Relaxed structures: HAlO2

In HAlO2, every Al atom was replaced by Ga, Y, In or Lu. Each began in the structure of HAlO2, and the atoms and the lattice relaxed within its symmetry.

HAlO2 (Pmn21), relaxed in PBE:
{"group": "Pmn2_1", "cell": {"a": 2.863, "b": 4.267, "c": 4.772}, "sites": [["Al", "2a", 0, 0.7231, 0.9916], ["H", "2a", 0, 0.8062, 0.4759], ["O", "2a", 0, 0.0011, 0.3485], ["O", "2a", 0, 0.5019, 0.6494]]}

HAlO2 (Pmn21), relaxed in r2SCAN+D4+SOC:
{"group": "Pmn2_1", "cell": {"a": 2.826, "b": 4.212, "c": 4.7}, "sites": [["Al", "2a", 0, 0.7246, 0.9926], ["H", "2a", 0, 0.8046, 0.4752], ["O", "2a", 0, 0.5014, 0.6509], ["O", "2a", 0, 0, 0.3467]]}

HGaO2 (Pmn21), relaxed in PBE:
{"group": "Pmn2_1", "cell": {"a": 2.999, "b": 4.4, "c": 4.996}, "sites": [["Ga", "2a", 0, 0.7206, 0.9921], ["H", "2a", 0, 0.8123, 0.4762], ["O", "2a", 0, 0.5089, 0.6431], ["O", "2a", 0, 0.9992, 0.354]]}

HYO2 (Pmn21), relaxed in PBE:
{"group": "Pmn2_1", "cell": {"a": 3.51, "b": 4.882, "c": 5.497}, "sites": [["H", "2a", 0, 0.8188, 0.4719], ["O", "2a", 0, 0.5174, 0.6344], ["O", "2a", 0, 0.9854, 0.3638], ["Y", "2a", 0, 0.7181, 0.9953]]}

HInO2 (Pmn21), relaxed in PBE:
{"group": "Pmn2_1", "cell": {"a": 3.336, "b": 4.651, "c": 5.373}, "sites": [["H", "2a", 0, 0.8061, 0.4751], ["In", "2a", 0, 0.7255, 0.9965], ["O", "2a", 0, 0.5237, 0.6334], ["O", "2a", 0, 0.9842, 0.3604]]}

HLuO2 (Pmn21), relaxed in PBE:
{"group": "Pmn2_1", "cell": {"a": 3.42, "b": 4.819, "c": 5.42}, "sites": [["H", "2a", 0, 0.8178, 0.472], ["Lu", "2a", 0, 0.7185, 0.995], ["O", "2a", 0, 0.5168, 0.6372], ["O", "2a", 0, 0.9859, 0.3612]]}

HLuO2 (Pmn21), relaxed in r2SCAN+D4+SOC:
{"group": "Pmn2_1", "cell": {"a": 3.381, "b": 4.765, "c": 5.349}, "sites": [["H", "2a", 0, 0.8173, 0.4717], ["Lu", "2a", 0, 0.7196, 0.9958], ["O", "2a", 0, 0.517, 0.6373], ["O", "2a", 0, 0.986, 0.3607]]}

HGaO2 (Pmn21), held on the lattice of HAlO2, relaxed in PBE:
{"group": "Pmn2_1", "cell": {"a": 2.863, "b": 4.267, "c": 4.772}, "sites": [["Ga", "2a", 0, 0.7363, 0.9935], ["H", "2a", 0, 0.7806, 0.4827], ["O", "2a", 0, 0.5172, 0.6386], ["O", "2a", 0, 0.9857, 0.3506]]}
